Relaxed structures: RhTeBr

In RhTeBr, every Rh atom was replaced by Co or Ir. Each began in the structure of RhTeBr, and the atoms and the lattice relaxed within its symmetry.

RhTeBr (P3m1), relaxed in rev-vdW-DF2 (VASP):
{"group": "P3m1", "cell": {"a": 3.767, "c": 6.086}, "sites": [["Br", "1a", 0, 0, 0.7456], ["Rh", "1b", "1/3", "2/3", 0], ["Te", "1c", "2/3", "1/3", 0.2296]]}

RhTeBr (P3m1), relaxed in vdW-DF2 (VASP):
{"group": "P3m1", "cell": {"a": 3.918, "c": 6.381}, "sites": [["Br", "1a", 0, 0, 0.7465], ["Rh", "1b", "1/3", "2/3", 0.0028], ["Te", "1c", "2/3", "1/3", 0.2259]]}

RhTeBr (P3m1), relaxed in LDA (GPAW):
{"group": "P3m1", "cell": {"a": 3.716, "c": 5.885}, "sites": [["Br", "1a", 0, 0, 0.7437], ["Rh", "1b", "1/3", "2/3", 0], ["Te", "1c", "2/3", "1/3", 0.2314]]}

RhTeBr (P3m1), relaxed in vdW-DF (SIESTA):
{"group": "P3m1", "cell": {"a": 3.879, "c": 6.519}, "sites": [["Br", "1a", 0, 0, 0.7555], ["Rh", "1b", "1/3", "2/3", 0.9992], ["Te", "1c", "2/3", "1/3", 0.2205]]}

CoTeBr (P3m1), relaxed in rev-vdW-DF2 (VASP):
{"group": "P3m1", "cell": {"a": 3.615, "c": 6.133}, "sites": [["Br", "1a", 0, 0, 0.7625], ["Co", "1b", "1/3", "2/3", 0.994], ["Te", "1c", "2/3", "1/3", 0.2187]]}

CoTeBr (P3m1), relaxed in vdW-DF2 (VASP):
{"group": "P3m1", "cell": {"a": 3.771, "c": 6.449}, "sites": [["Br", "1a", 0, 0, 0.7636], ["Co", "1b", "1/3", "2/3", 0.9967], ["Te", "1c", "2/3", "1/3", 0.2148]]}

CoTeBr (P3m1), relaxed in LDA (GPAW):
{"group": "P3m1", "cell": {"a": 3.549, "c": 5.96}, "sites": [["Br", "1a", 0, 0, 0.7631], ["Co", "1b", "1/3", "2/3", 0.9938], ["Te", "1c", "2/3", "1/3", 0.2183]]}

IrTeBr (P3m1), relaxed in rev-vdW-DF2 (VASP):
{"group": "P3m1", "cell": {"a": 3.828, "c": 6.021}, "sites": [["Br", "1a", 0, 0, 0.7475], ["Ir", "1b", "1/3", "2/3", 0.0011], ["Te", "1c", "2/3", "1/3", 0.2267]]}

IrTeBr (P3m1), relaxed in vdW-DF2 (VASP):
{"group": "P3m1", "cell": {"a": 3.958, "c": 6.37}, "sites": [["Br", "1a", 0, 0, 0.7467], ["Ir", "1b", "1/3", "2/3", 0.0061], ["Te", "1c", "2/3", "1/3", 0.2225]]}

IrTeBr (P3m1), relaxed in LDA (GPAW):
{"group": "P3m1", "cell": {"a": 3.778, "c": 5.797}, "sites": [["Br", "1a", 0, 0, 0.748], ["Ir", "1b", "1/3", "2/3", 0.9993], ["Te", "1c", "2/3", "1/3", 0.2278]]}

IrTeBr (P3m1), relaxed in vdW-DF (SIESTA):
{"group": "P3m1", "cell": {"a": 3.905, "c": 6.465}, "sites": [["Br", "1a", 0, 0, 0.7552], ["Ir", "1b", "1/3", "2/3", 0.0008], ["Te", "1c", "2/3", "1/3", 0.2193]]}

CoTeBr (P3m1), held on the lattice of RhTeBr, relaxed in r2SCAN+rVV10 (VASP):
{"group": "P3m1", "cell": {"a": 3.74, "c": 6.24}, "sites": [["Br", "1a", 0, 0, 0.7738], ["Co", "1b", "1/3", "2/3", 0.9927], ["Te", "1c", "2/3", "1/3", 0.2087]]}

CoTeBr (P3m1), held on the lattice of RhTeBr, relaxed in rev-vdW-DF2 (VASP):
{"group": "P3m1", "cell": {"a": 3.767, "c": 6.086}, "sites": [["Br", "1a", 0, 0, 0.7699], ["Co", "1b", "1/3", "2/3", 0.9937], ["Te", "1c", "2/3", "1/3", 0.2116]]}

CoTeBr (P3m1), held on the lattice of RhTeBr, relaxed in vdW-DF2 (VASP):
{"group": "P3m1", "cell": {"a": 3.918, "c": 6.382}, "sites": [["Br", "1a", 0, 0, 0.7679], ["Co", "1b", "1/3", "2/3", 0.9969], ["Te", "1c", "2/3", "1/3", 0.2104]]}

CoTeBr (P3m1), held on the lattice of RhTeBr, relaxed in LDA (GPAW):
{"group": "P3m1", "cell": {"a": 3.716, "c": 5.886}, "sites": [["Br", "1a", 0, 0, 0.772], ["Co", "1b", "1/3", "2/3", 0.9931], ["Te", "1c", "2/3", "1/3", 0.2101]]}
